Tetragonal CeZrS4 from first principles

This crystal was built from CeO2 (Fm-3m) by replacing O by S, then making a 1 + 1 superlattice of Ce and Zr (001) planes.

The geometry is from r2SCAN (VASP, 500 eV cutoff) under symmetry constraints. Single-point runs followed with the hybrid HSE06 (VASP). Values from PBEsol (VASP) follow a separate relaxation.

Computing times, on virtual CPUs of a shared Intel Xeon server
Method | k-points | One run
r2SCAN (VASP) | 6×6×4 | 88 s on 4 CPUs
PBEsol (VASP) | 6×6×4 | 2.3 min on 1 CPU
LAK (VASP) | 6×6×4 | 4.5 min on 1 CPU
MS-PBEl (VASP) | 6×6×4 | 3.2 min on 1 CPU
HSE06 (VASP) | 3×3×2 | 2.8 min on 2 CPUs
RPA@r2SCAN (VASP) | n/a | 2 h on 16 CPUs
One run is the wall time to compute the 6-atom cell from scratch, at fixed geometry with those k-points, plus any analysis of its bands, orbitals and charges, which differs between methods. The RPA's time for a cell covers about twenty starts of its program, on the primitive cell and several k-meshes, which count as one run.

A machine-learned potential finds that this structure, once disturbed, distorts and gains at least 69 meV per atom. The formation energy's elemental references include the S8 molecule. Optical values are for the mean permittivity over polarisations, from direct transitions, broadened by 0.1 eV or more, and lack excitons, local fields and phonons. They have a k-mesh of their own (14×14×8), which can leave them a few per cent off. For HSE06 they come from the transitions of r2SCAN, all moved by the difference between the direct gaps, which can jump by a few tenths of an eV where that gap changes its k-point or its bands. The onset of absorption is not the band gap. In tests on known crystals, it was typically 23% too low in PBEsol and 8% too low in r2SCAN, but 9% too high with the hybrid HSE06. In tests on transparent crystals, the index at 589 nm was typically 11% too high in PBEsol and 6% too high in r2SCAN, and 3 or 4% off with the hybrid HSE06.

Property | Method and value
Band gap (eV) | r2SCAN gives 0.03, HSE06 gives 0.79, PBEsol gives 0.00
Formation energy (eV/atom) | r2SCAN gives −1.758, PBEsol gives −1.557
Volume per atom (Å³) | r2SCAN gives 21.88, PBEsol gives 21.13
Onset of strong absorption (10 per μm), in eV | r2SCAN gives 1.38, HSE06 gives 2.12
Reflectance at 589 nm (%) | r2SCAN gives 42.7, HSE06 gives 40.2, PBEsol gives 43.5
Refractive index at 589 nm | r2SCAN gives 3.36, HSE06 gives 4.43, PBEsol gives 2.98

At 0 K, PBEsol in the program GPAW finds it unstable against strain. The RPA's numerical error is about 5 meV per atom in a crystal with a clear gap and 15 in one without, or at times three times that, so it doesn't resolve smaller differences. In RPA@r2SCAN (VASP), at the r2SCAN geometry, this crystal's formation energy from the elements is −1.770 eV/atom.

The crystal is tetragonal (P4/mmm). Its primitive cell in extended XYZ format, in Å:
6
Lattice="4.5134 0 0 0 4.5134 0 0 0 6.4456" pbc="T T T"
S 2.257 0 1.528
S 0 2.257 4.918
S 0 2.257 1.528
S 2.257 0 4.918
Zr 0 0 0
Ce 2.257 2.257 3.223

Ce has 8 S at 2.82 Å; Zr has 8 S at 2.73 Å.